Crystal record: CaPbO2S (P4mm)

This crystal was modelled from CaSnO2S (P4mm) by replacing Sn by Pb.

We optimised the atoms and lattice with plane-wave r2SCAN in VASP, keeping the symmetry. For comparison we relaxed it with PBEsol (Quantum ESPRESSO), the machine-learned potential SevenNet-l3i5 and LAK (VASP).

Computing times, on virtual CPUs of a shared Intel Xeon server
Method | k-points | One run
r2SCAN (VASP) | 9×9×6 | not given
r2SCAN (GPAW) | 9×9×6 | 2.5 min on 6 CPUs
PBEsol (Quantum ESPRESSO) | 9×9×6 | not given
LAK (VASP) | 9×9×6 | not given
mTASK (VASP) | 9×9×6 | not given
HSE06 (VASP) | 8×8×6 | not given
SevenNet-l3i5 | n/a | under 1 s on 1 CPU
One run is the wall time to compute the 5-atom cell from scratch, at fixed geometry with those k-points, plus any analysis of its bands, orbitals and charges, which differs between methods. HSE06 (VASP) takes its exact exchange from every second k-point along each axis.

The formation energy's elemental references include the S8 molecule. The density of states is a broadened average over interpolated bands, and can be 20% or more from the value at the Fermi level itself.

The crystal is tetragonal (P4mm). Its primitive cell in extended XYZ format, in Å:
5
Lattice="3.9637 0 0 0 3.9637 0 0 0 5.9681" pbc="T T T"
O 1.982 0 1.388
O 0 1.982 1.388
S 1.982 1.982 4.729
Ca 0 0 0.072
Pb 1.982 1.982 2.291

At 0 K, local-orbital PBEsol in the program SIESTA finds no imaginary vibration at the zone centre.

Property | Method and value
Formation energy (eV/atom) | r2SCAN gives −1.691, PBEsol gives −1.551, SevenNet-l3i5 gives −1.461, LAK gives −1.732
Volume per atom (Å³) | r2SCAN gives 18.75, PBEsol gives 18.37, SevenNet-l3i5 gives 19.14, LAK gives 19.29
Bulk modulus (GPa) | SevenNet-l3i5 gives 53
Density of states at E_F (states/eV per atom) | r2SCAN gives 0.16, PBEsol gives 0.18, LAK gives 0.17
Highest phonon at Γ (cm⁻¹) | SevenNet-l3i5 gives 446

It has no band gap in r2SCAN, and the states at the Fermi level are mainly S p. mTASK in the program VASP disagrees on the band gap, giving 0.33 eV.